Magnetic moments of Ba3V2P4O18 (P-1)

The starting structure is that of Ba3Nb2P4O18 (P-1), with Nb replaced by V.

Method
VASP relaxed the atoms and the lattice in PBE+U, with PBE PAW potentials (O, P, V_pv, Ba_sv_GW), a 520 eV cutoff, Gaussian smearing of 0.05 eV, U = 3.25 eV on V d and 5×3×3 k-points along the computed cell's own vectors. r2SCAN was run once at that geometry, with no U, from the same starting spins. The spins are collinear and spin–orbit coupling is left out, so no moment has an orbital part. An atom's moment is the part within a sphere round it, so the atoms' moments needn't add up to the cell's.

Computing times, on virtual CPUs of a shared server
Method | k-points | Work | Runs | Total CPU time
PBE+U (VASP) | 5×3×3 | 1 cell of 27 atoms, relaxed | 3 | 3.3 h
r2SCAN (VASP) | 5×3×3 | 1 cell of 27 atoms, fixed geometry | 1 | 2.4 h
A total includes any relaxation, mostly from another method's geometry, and further runs for band edges, spin states, other properties or references, whose cells and meshes can differ.

The PBE+U formation energy is against the pure elements, each relaxed by the same method but with no U on V. It includes the fitted corrections of Wang et al. (2021) that the Materials Project uses: −0.687 eV for each O and −1.700 eV for each V. In a test on known compounds, such values lay typically 0.05 eV per atom from measured enthalpies, and over 0.18 in one case of ten. It doesn't show whether the crystal is stable against other compounds.

Structure
The crystal is triclinic (P-1). Its 27-atom cell in POSCAR format:
Ba3V2P4O18
1.0
4.8326 0.0011 0.0303
1.8026 8.8008 -0.0253
1.8857 -0.1493 9.364
O P V Ba
18 4 2 3
Direct
0.5489 0.9861 0.6343
0.0192 0.4888 0.3127
0.7378 0.0543 0.1072
0.2373 0.8138 0.5142
0.9552 0.7796 0.7911
0.9708 0.072 0.6988
0.4766 0.2981 0.2819
0.289 0.4038 0.0604
0.2622 0.9457 0.8928
0.4511 0.0139 0.3657
0.4995 0.7455 0.2592
0.7627 0.1862 0.4858
0.0448 0.2204 0.2089
0.0292 0.928 0.3012
0.711 0.5962 0.9396
0.9808 0.5112 0.6873
0.5005 0.2545 0.7408
0.5234 0.7019 0.7181
0.7986 0.6442 0.784
0.6879 0.1282 0.638
0.3121 0.8718 0.362
0.2014 0.3558 0.216
0.748 0.1051 0.2709
0.252 0.8949 0.7291
0.065 0.7147 0.0902
0.5 0.5 0.5
0.935 0.2853 0.9098

Spin moments in μB, in the same order of atoms:
PBE+U: 0.00 0.00 0.00 0.00 0.00 0.00 0.00 0.00 0.00 0.00 0.00 0.00 0.00 0.00 0.00 0.00 0.00 0.00 0.00 0.00 0.00 0.00 0.00 0.00 0.00 0.00 0.00
r2SCAN: 0.00 0.00 0.00 0.00 0.00 0.00 0.00 0.00 0.00 0.00 0.00 0.00 0.00 0.00 0.00 0.00 0.00 0.00 0.00 0.00 0.00 0.00 0.00 0.00 0.00 0.00 0.00

Results
Property | Method and value
Net spin moment of the 27-atom cell | PBE+U gives 0.00 μB, r2SCAN gives 0.00 μB
Formation energy | PBE+U gives −2.944 eV/atom
Volume | PBE+U gives 14.73 Å³ per atom

In PBE+U the state given has no atom with a moment of 0.1 μB or more, and a gap at the computed k-points. Its spins started with sizes of 3 μB on V. The crystal was first relaxed from a start with parallel spins, and one other pattern of signs was then tried at that geometry. That ended with much the same moments as the first. An order that wasn't tried may lie lower. The relaxation kept the symmetry of the atoms and their starting spins. Any distortions of under 0.02 Å were then averaged out.